Relaxed structures: Ge6SiC

In Ge6SiC, one Si atom in 4 was replaced by Mn or Ga. All runs used one cell of 32 atoms, in which the atoms and the lattice relaxed.

Ge6SiC (P3m1), relaxed in PBE:
{"group": "P3m1", "cell": {"a": 3.857, "c": 12.703}, "sites": [["C", "1a", 0, 0, 0.59], ["Ge", "1a", 0, 0, 0.0892], ["Ge", "1a", 0, 0, 0.4328], ["Ge", "1b", "1/3", "2/3", 0.1631], ["Ge", "1b", "1/3", "2/3", 0.3574], ["Ge", "1c", "2/3", "1/3", 0.6351], ["Ge", "1c", "2/3", "1/3", 0.833], ["Si", "1a", 0, 0, 0.8994]]}

Mn substituting for Si in Ge6SiC (P3m1), 1 in 4, spin-polarized, relaxed in PBE:
{"group": "P3m1", "cell": {"a": 7.671, "c": 12.86}, "sites": [["C", "1a", 0, 0, 0.5883], ["C", "3d", 0.0001, 0.5001, 0.5884], ["Ge", "1a", 0, 0, 0.0939], ["Ge", "1a", 0, 0, 0.4325], ["Ge", "1b", "1/3", "2/3", 0.6354], ["Ge", "1b", "1/3", "2/3", 0.8328], ["Ge", "1c", "2/3", "1/3", 0.1625], ["Ge", "1c", "2/3", "1/3", 0.3557], ["Ge", "3d", 0.0014, 0.5007, 0.0886], ["Ge", "3d", 0.1668, 0.3337, 0.1658], ["Ge", "3d", 0.1675, 0.335, 0.3573], ["Ge", "3d", 0.3287, 0.1643, 0.8296], ["Ge", "3d", 0.3356, 0.1678, 0.6348], ["Ge", "3d", 0.5, 0.0001, 0.4333], ["Mn", "1a", 0, 0, 0.9071], ["Si", "3d", 0.5005, 0.0009, 0.8994]]}

Ga substituting for Si in Ge6SiC (P3m1), 1 in 4, relaxed in PBE:
{"group": "P3m1", "cell": {"a": 7.706, "c": 12.784}, "sites": [["C", "1a", 0, 0, 0.5892], ["C", "3d", 0.5007, 0.0014, 0.5887], ["Ga", "1a", 0, 0, 0.9013], ["Ge", "1a", 0, 0, 0.0907], ["Ge", "1a", 0, 0, 0.433], ["Ge", "1b", "1/3", "2/3", 0.6366], ["Ge", "1b", "1/3", "2/3", 0.8342], ["Ge", "1c", "2/3", "1/3", 0.1621], ["Ge", "1c", "2/3", "1/3", 0.356], ["Ge", "3d", 0.0009, 0.5005, 0.0883], ["Ge", "3d", 0.1664, 0.3327, 0.1642], ["Ge", "3d", 0.1672, 0.3344, 0.3572], ["Ge", "3d", 0.3341, 0.1671, 0.8321], ["Ge", "3d", 0.3366, 0.1683, 0.637], ["Ge", "3d", 0.5001, 0.0002, 0.4329], ["Si", "3d", 0.5014, 0.0028, 0.8987]]}
